Relaxed structures: MoAs2

Films of MoAs2 with (100) faces were cut to different thicknesses. Each has the bulk's composition, and bare surfaces. The in-plane lattice was held at the bulk's, and all atoms relaxed.

The (100) surface of MoAs2 (C2/m), 3.9 Å film, relaxed in r2SCAN (VASP):
6
Lattice="7.7442 0 0 0 3.3266 0 0 0 15.401" pbc="T T F"
As 0.993 1.663 6.632
As 4.356 0 6.77
Mo 6.902 0 7.226
Mo 3.063 1.663 8.175
As 5.609 1.663 8.631
As 1.227 0 8.769

The (100) surface of MoAs2 (C2/m), 3.9 Å film, relaxed in PBEsol (VASP):
6
Lattice="7.6831 0 0 0 3.2807 0 0 0 15.401" pbc="T T F"
As 1.019 1.64 6.624
As 4.314 0 6.78
Mo 6.854 0 7.191
Mo 3.033 1.64 8.21
As 5.573 1.64 8.621
As 1.184 0 8.777

The (100) surface of MoAs2 (C2/m), 7.9 Å film, relaxed in r2SCAN (VASP):
12
Lattice="7.7442 0 0 0 3.3266 0 0 0 19.3509" pbc="T T F"
As 1.013 1.663 6.578
As 4.26 0 6.803
Mo 6.912 0 7.071
Mo 3.039 1.663 8.423
As 5.661 1.663 8.486
As 0.964 0 8.912
As 3.477 0 10.438
Mo 1.403 1.663 10.927
As 6.525 1.663 10.865
Mo 5.274 0 12.28
As 0.181 0 12.548
As 3.428 1.663 12.772

The (100) surface of MoAs2 (C2/m), 11.8 Å film, relaxed in r2SCAN (VASP):
18
Lattice="7.7442 0 0 0 3.3266 0 0 0 23.3008" pbc="T T F"
As 0.99 1.663 6.564
As 4.242 0 6.773
Mo 6.886 0 7.081
Mo 3.047 1.663 8.432
As 5.639 1.663 8.479
As 0.969 0 8.875
As 3.473 0 10.405
As 6.48 1.663 10.826
Mo 1.364 1.663 10.915
Mo 5.298 0 12.386
As 0.182 0 12.475
As 3.189 1.663 12.895
As 5.693 1.663 14.426
As 1.023 0 14.822
Mo 3.615 0 14.868
Mo 7.52 1.663 16.22
As 2.419 1.663 16.528
As 5.671 0 16.736

The (100) surface of MoAs2 (C2/m), 11.8 Å film, relaxed in PBEsol (VASP):
18
Lattice="7.6831 0 0 0 3.2807 0 0 0 23.3008" pbc="T T F"
As 1.021 1.64 6.582
As 4.194 0 6.772
Mo 6.839 0 7.077
Mo 3.021 1.64 8.446
As 5.588 1.64 8.477
As 0.946 0 8.888
As 3.467 0 10.416
As 6.429 1.64 10.818
Mo 1.354 1.64 10.913
Mo 5.256 0 12.387
As 0.181 0 12.483
As 3.143 1.64 12.885
As 5.664 1.64 14.413
As 1.022 0 14.824
Mo 3.588 0 14.855
Mo 7.453 1.64 16.224
As 2.416 1.64 16.528
As 5.588 0 16.719

The (100) surface of MoAs2 (C2/m), 15.8 Å film, relaxed in r2SCAN (VASP):
24
Lattice="7.7442 0 0 0 3.3266 0 0 0 27.2507" pbc="T T F"
As 1.005 1.663 6.564
As 4.249 0 6.772
Mo 6.899 0 7.078
Mo 3.056 1.663 8.44
As 5.643 1.663 8.464
As 0.976 0 8.875
As 3.476 0 10.405
As 6.483 1.663 10.812
Mo 1.354 1.663 10.919
Mo 5.318 0 12.408
As 0.167 0 12.469
As 3.193 1.663 12.863
As 5.69 1.663 14.388
As 0.971 0 14.782
Mo 3.565 0 14.842
Mo 7.528 1.663 16.331
As 2.4 1.663 16.439
As 5.407 0 16.846
As 0.162 0 18.375
As 3.239 1.663 18.786
Mo 5.826 1.663 18.811
Mo 1.984 0 20.172
As 4.633 0 20.479
As 0.134 1.663 20.686
